Relaxed structures: In

One point defect at a time was put into pure In: In vacancy; H interstitial; O interstitial. The perfect cell has 27 atoms. Its lattice was held, and the atoms relaxed.

A neutral In vacancy in In (Fm-3m), 27-atom cell, relaxed in PBE (VASP):
{"group": "Fm-3m", "cell": {"a": 14.371}, "sites": [["In", "24e", 0, 0, 0.3332], ["In", "32f", 0.1673, 0.1673, 0.3327], ["In", "48h", 0, 0.1641, 0.1641]]}

A neutral H interstitial in In (Fm-3m), 27-atom cell, relaxed in PBE (VASP):
{"group": "R3m", "cell": {"a": 10.162, "c": 24.891}, "sites": [["H", "3a", 0, 0, 0.752], ["In", "3a", 0, 0, 0.0004], ["In", "3a", 0, 0, 0.336], ["In", "3a", 0, 0, 0.6632], ["In", "9b", 0.11, 0.555, 0.2242], ["In", "9b", 0.1107, 0.5554, 0.5561], ["In", "9b", 0.1108, 0.2216, 0.2242], ["In", "9b", 0.2154, 0.4309, 0.4472], ["In", "9b", 0.2218, 0.4437, 0.1133], ["In", "9b", 0.222, 0.111, 0.1124], ["In", "18c", 0.0001, 0.3334, 0.0017]]}

A neutral O interstitial in In (Fm-3m), 27-atom cell, relaxed in PBE (VASP):
28
Lattice="0 7.1854 7.1854 7.1854 0 7.1854 7.1854 7.1854 0" pbc="T T T"
In 4.808 7.158 2.403
In 7.197 9.551 2.402
O 3.602 3.565 3.602
In 7.189 7.147 4.786
In 2.403 7.158 4.808
In 4.795 9.556 4.795
In 7.19 11.959 4.799
In 4.902 4.837 4.902
In 9.488 9.457 4.883
In 7.208 4.753 7.208
In 4.786 7.147 7.189
In 9.599 7.167 7.189
In 11.993 9.545 7.198
In 2.402 9.551 7.197
In 7.184 9.561 7.184
In 9.58 11.941 7.19
In 4.799 11.959 7.19
In 7.194 14.341 7.194
In 9.506 4.874 9.506
In 4.883 9.457 9.488
In 7.189 7.167 9.599
In 9.588 9.551 9.588
In 7.19 11.941 9.58
In 11.981 11.947 9.587
In 9.578 14.335 9.578
In 7.198 9.545 11.993
In 9.587 11.947 11.981
In 11.983 14.346 11.983
